Relaxed structures: La2NiO4

A uniaxial stress strained La2NiO4 along [001]. Positive strain is tensile. The atoms and the rest of the lattice relaxed, so that the only stress is the imposed one.

La2NiO4 (I4/mmm), +1.5% uniaxial strain along [001], spin-polarized, not the ground state, relaxed in r2SCAN (VASP):
{"group": "I4/mmm", "cell": {"a": 3.866, "c": 12.673}, "sites": [["La", "4e", 0, 0, 0.3637], ["Ni", "2a", 0, 0, 0], ["O", "4c", 0, 0.5, 0], ["O", "4e", 0, 0, 0.1775]]}

La2NiO4 (I4/mmm), +1.5% uniaxial strain along [001], spin-polarized, not the ground state, relaxed in PBEsol (Quantum ESPRESSO) (doubtful):
{"group": "I4/mmm", "cell": {"a": 3.727, "c": 13.086}, "sites": [["La", "4e", 0, 0, 0.3625], ["Ni", "2a", 0, 0, 0], ["O", "4c", 0, 0.5, 0], ["O", "4e", 0, 0, 0.182]]}

La2NiO4 (I4/mmm), +3% uniaxial strain along [001], spin-polarized, not the ground state, relaxed in r2SCAN (VASP):
{"group": "I4/mmm", "cell": {"a": 3.848, "c": 12.86}, "sites": [["La", "4e", 0, 0, 0.3636], ["Ni", "2a", 0, 0, 0], ["O", "4c", 0, 0.5, 0], ["O", "4e", 0, 0, 0.1775]]}

La2NiO4 (I4/mmm), +3% uniaxial strain along [001], spin-polarized, not the ground state, relaxed in PBEsol (Quantum ESPRESSO) (doubtful):
{"group": "I4/mmm", "cell": {"a": 3.706, "c": 13.279}, "sites": [["La", "4e", 0, 0, 0.3622], ["Ni", "2a", 0, 0, 0], ["O", "4c", 0, 0.5, 0], ["O", "4e", 0, 0, 0.183]]}

La2NiO4 (I4/mmm), +4.5% uniaxial strain along [001], spin-polarized, not the ground state, relaxed in r2SCAN (VASP):
{"group": "I4/mmm", "cell": {"a": 3.829, "c": 13.048}, "sites": [["La", "4e", 0, 0, 0.3636], ["Ni", "2a", 0, 0, 0], ["O", "4c", 0, 0.5, 0], ["O", "4e", 0, 0, 0.1778]]}

La2NiO4 (I4/mmm), +4.5% uniaxial strain along [001], spin-polarized, not the ground state, relaxed in PBEsol (Quantum ESPRESSO) (doubtful):
{"group": "I4/mmm", "cell": {"a": 3.686, "c": 13.473}, "sites": [["La", "4e", 0, 0, 0.3618], ["Ni", "2a", 0, 0, 0], ["O", "4c", 0, 0.5, 0], ["O", "4e", 0, 0, 0.1842]]}

La2NiO4 (I4/mmm), +4.5% uniaxial strain along [001], other dimensions held, spin-polarized, not the ground state, relaxed in r2SCAN (VASP):
{"group": "I4/mmm", "cell": {"a": 3.885, "c": 13.048}, "sites": [["La", "4e", 0, 0, 0.3639], ["Ni", "2a", 0, 0, 0], ["O", "4c", 0, 0.5, 0], ["O", "4e", 0, 0, 0.1783]]}

La2NiO4 (I4/mmm), +4.5% uniaxial strain along [001], other dimensions held, spin-polarized, not the ground state, relaxed in PBEsol (Quantum ESPRESSO) (doubtful):
{"group": "I4/mmm", "cell": {"a": 3.747, "c": 13.473}, "sites": [["La", "4e", 0, 0, 0.3622], ["Ni", "2a", 0, 0, 0], ["O", "4c", 0, 0.5, 0], ["O", "4e", 0, 0, 0.1838]]}
